Relaxed structures: PbSb2O6

Hydrostatic pressure was applied to PbSb2O6. The atoms and the lattice relaxed at each pressure.

PbSb2O6 (R-3m), relaxed in r2SCAN (VASP):
{"group": "R-3m", "cell": {"a": 10.42, "c": 11.127}, "sites": [["O", "18g", 0, 0.2693, 0.5], ["O", "18h", 0.0464, 0.5232, 0.6279], ["O", "18h", 0.0954, 0.1907, 0.3052], ["Pb", "3b", 0, 0, 0.5], ["Pb", "6c", 0, 0, 0.1563], ["Sb", "18f", 0, 0.3503, 0]]}

PbSb2O6 (R-3m), at 1.5 GPa, relaxed in PBE (VASP):
{"group": "R-3m", "cell": {"a": 10.534, "c": 11.237}, "sites": [["O", "18g", 0, 0.268, 0.5], ["O", "18h", 0.0483, 0.5241, 0.6271], ["O", "18h", 0.0953, 0.1905, 0.305], ["Pb", "3b", 0, 0, 0.5], ["Pb", "6c", 0, 0, 0.1555], ["Sb", "18f", 0, 0.3502, 0]]}

PbSb2O6 (R-3m), at 1.5 GPa, relaxed in r2SCAN (VASP):
{"group": "R-3m", "cell": {"a": 10.382, "c": 11.088}, "sites": [["O", "18g", 0, 0.2684, 0.5], ["O", "18h", 0.0472, 0.5236, 0.6273], ["O", "18h", 0.0952, 0.1903, 0.3046], ["Pb", "3b", 0, 0, 0.5], ["Pb", "6c", 0, 0, 0.1547], ["Sb", "18f", 0, 0.3503, 0]]}

PbSb2O6 (R-3m), at 3 GPa, relaxed in PBE (VASP):
{"group": "R-3m", "cell": {"a": 10.492, "c": 11.194}, "sites": [["O", "18g", 0, 0.2671, 0.5], ["O", "18h", 0.049, 0.5245, 0.6265], ["O", "18h", 0.095, 0.1901, 0.3044], ["Pb", "3b", 0, 0, 0.5], ["Pb", "6c", 0, 0, 0.1539], ["Sb", "18f", 0, 0.3502, 0]]}

PbSb2O6 (R-3m), at 3 GPa, relaxed in r2SCAN (VASP):
{"group": "R-3m", "cell": {"a": 10.347, "c": 11.051}, "sites": [["O", "18g", 0, 0.2676, 0.5], ["O", "18h", 0.048, 0.524, 0.6266], ["O", "18h", 0.0949, 0.1899, 0.3041], ["Pb", "3b", 0, 0, 0.5], ["Pb", "6c", 0, 0, 0.1534], ["Sb", "18f", 0, 0.3504, 0]]}

PbSb2O6 (R-3m), at 4.5 GPa, relaxed in PBE (VASP):
{"group": "R-3m", "cell": {"a": 10.452, "c": 11.154}, "sites": [["O", "18g", 0, 0.2663, 0.5], ["O", "18h", 0.0497, 0.5249, 0.6258], ["O", "18h", 0.0948, 0.1896, 0.3039], ["Pb", "3b", 0, 0, 0.5], ["Pb", "6c", 0, 0, 0.1525], ["Sb", "18f", 0, 0.3503, 0]]}

PbSb2O6 (R-3m), at 4.5 GPa, relaxed in r2SCAN (VASP):
{"group": "R-3m", "cell": {"a": 10.313, "c": 11.016}, "sites": [["O", "18g", 0, 0.2669, 0.5], ["O", "18h", 0.0486, 0.5243, 0.6261], ["O", "18h", 0.0948, 0.1895, 0.3036], ["Pb", "3b", 0, 0, 0.5], ["Pb", "6c", 0, 0, 0.1521], ["Sb", "18f", 0, 0.3504, 0]]}
